Crystal record: Pd4GeSi (P4mm)

Pd4GeSi was derived from Ni4GeSi (P4mm) by replacing Ni by Pd.

We optimised the atoms and lattice with plane-wave r2SCAN, keeping the symmetry. For comparison we relaxed it with the hybrid HSE06.

Computing times, on virtual CPUs of a shared AMD EPYC server
Method | k-points | One run
r2SCAN | 10×10×6 | 62 s on 1 CPU
r2SCAN+rVV10 | 10×10×6 | 41 s on 1 CPU
HSE06 | 8×8×5 | 72 s on 4 CPUs
One run is the wall time to compute the 6-atom cell from scratch, at fixed geometry with those k-points, plus any analysis of its bands, orbitals and charges, which differs between methods.

The plasma energy is the unscreened one, from the bands' slopes on the Fermi surface, which was sampled on a fine grid of its own, and not on the k-mesh. It is not the plasmon's energy, which is shifted by transitions between bands. Among metals that have been measured, Drude fits to optical data mostly come within 10% of such values for simple and noble metals. They are up to about 40% lower for transition metals and their compounds, and lower still for strongly correlated ones. The mean over directions is a root mean square. The resistivity is only the part that phonons cause in a perfect, ordered crystal, by the Boltzmann equation with harmonic phonons and no thermal expansion. In tests, half of 74 compounds measured 1.1 to 2 times r2SCAN's value, or 1.2 to 2.1 times PBEsol's, in part from their defects. A quarter measured more, carbides often several times as much, and a few about a third less than was computed. The mean over directions is the inverse of the mean conductivity, and is near a polycrystal's value. HSE06 tends to make a metal's bands too wide and its moments too large, so a GGA is often nearer to measurement.

Method | Formation energy (eV/atom) | Volume per atom (Å³) | Resistivity from phonons at 300 K (mean over directions), in μΩ cm | Drude plasma energy (mean over directions), in eV
r2SCAN | −0.554 | 15.04 | 27.2 | 3.37
HSE06 | −0.732 | 14.93 | n/a | n/a

It has no band gap in r2SCAN. It has none in HSE06 either.

At 0 K, r2SCAN finds no imaginary vibration in a supercell of 192 atoms.

Tetragonal, P4mm (No. 99), with a = 3.778 Å, c = 6.324 Å
Si 1b (1/2, 1/2, 0.904)
Pd 1a (0, 0, 0.015), 1b (1/2, 1/2, 0.271), 2c (0, 1/2, 0.659)
Ge 1a (0, 0, 0.393)